Crystal record: BaPtS6 (P-1)

The starting structure is a calculated one from the Alexandria database (agm005818773).

Method
The geometry is from HSE06 (our DFT code, 420 eV cutoff) under symmetry constraints. Single-point runs followed with G0W0@HSE06 (VASP). Values from r2SCAN (our DFT code) follow a separate relaxation.

Computing times, on virtual CPUs of a shared AMD EPYC server
Method | k-points | One run
HSE06 (our DFT code) | 4×4×3 | 48 s on 2 CPUs
HSE06 (VASP) | 3×3×2 | not given
r2SCAN (our DFT code) | 4×4×3 | 53 s on 1 CPU
MS2 (VASP) | 4×4×3 | not given
MS0 (VASP) | 4×4×3 | not given
PBE0-1/3 (VASP) | 3×3×2 | not given
G0W0@HSE06 (VASP) | 3×3×2 | not given
evGW@r2SCAN (VASP) | 3×3×2 | not given
One run is the wall time to compute the 8-atom cell from scratch, at fixed geometry with those k-points, plus any analysis of its bands, orbitals and charges, which differs between methods. Semilocal runs correct the energies, forces and stresses of HSE06 (VASP) for a coarse k-mesh, and a single run's time leaves them out.

The G0W0@HSE06 k-mesh misses a band edge, which was reached by a step of 0.34 eV along the r2SCAN bands. Spin-orbit coupling is left out of the properties listed below, though the crystal holds Pt. The formation energy's elemental references include the S8 molecule.

Properties
Band gap (eV): HSE06 gives 2.34, G0W0@HSE06 gives 3.02, r2SCAN gives 1.61
Formation energy (eV/atom): HSE06 gives −0.693, r2SCAN gives −0.711
Volume per atom (Å³): HSE06 gives 30.25, r2SCAN gives 30.11

In HSE06 the gap is indirect. evGW@r2SCAN tends to overestimate gaps. The self-consistent evGW@r2SCAN in the program VASP gives a band gap of 3.20 eV. The machine-learned potential SevenNet-l3i5 has no result, as it relaxes the crystal to another structure.

Stability
At 0 K, PBEsol in our DFT code finds no imaginary vibration at the zone centre.

Structure
The crystal is triclinic (P-1). Its primitive cell in JSON:
{"lattice_angstrom": [[5.6018, 0.0029, 0.0479], [-0.8007, 5.9169, -0.0215], [-0.3804, -2.7392, 7.3048]], "species": ["S", "S", "S", "S", "S", "S", "Ba", "Pt"], "fractional": [[0.1258, 0.5618, 0.1169], [0.8742, 0.4382, 0.8831], [0.3329, 0.5219, 0.5574], [0.6671, 0.4781, 0.4426], [0.4474, 0.7356, 0.8209], [0.5526, 0.2644, 0.1791], [0.0, 0.0, 0.0], [0.5, 0.5, 0.0]]}